Relaxed structures: RbCuO

In RbCuO, every Rb atom was replaced by Na, K or Cs. Each began in the structure of RbCuO, and the atoms and the lattice relaxed within its symmetry.

NaCuO (I4/mmm), relaxed in r2SCAN (VASP):
{"group": "I4/mmm", "cell": {"a": 8.76, "c": 4.651}, "sites": [["Cu", "8h", 0.1492, 0.1492, 0.5], ["Na", "8i", 0, 0.3276, 0], ["O", "8j", 0, 0.2956, 0.5]]}

CsCuO (I4/mmm), relaxed in r2SCAN (VASP):
{"group": "I4/mmm", "cell": {"a": 9.756, "c": 6.203}, "sites": [["Cs", "8i", 0, 0.299, 0], ["Cu", "8h", 0.1319, 0.1319, 0.5], ["O", "8j", 0, 0.2648, 0.5]]}

CsCuO (I4/mmm), relaxed in PBEsol (Quantum ESPRESSO):
{"group": "I4/mmm", "cell": {"a": 9.595, "c": 6.115}, "sites": [["Cs", "8i", 0, 0.2979, 0], ["Cu", "8h", 0.1332, 0.1332, 0.5], ["O", "8j", 0, 0.268, 0.5]]}

KCuO (I4/mmm), held on the lattice of RbCuO, relaxed in r2SCAN (VASP):
{"group": "I4/mmm", "cell": {"a": 9.493, "c": 5.827}, "sites": [["Cu", "8h", 0.1368, 0.1368, 0.5], ["K", "8i", 0, 0.3135, 0], ["O", "8j", 0, 0.274, 0.5]]}

KCuO (I4/mmm), held on the lattice of RbCuO, relaxed in PBEsol (Quantum ESPRESSO):
{"group": "I4/mmm", "cell": {"a": 9.388, "c": 5.772}, "sites": [["Cu", "8h", 0.1373, 0.1373, 0.5], ["K", "8i", 0, 0.3118, 0], ["O", "8j", 0, 0.2756, 0.5]]}
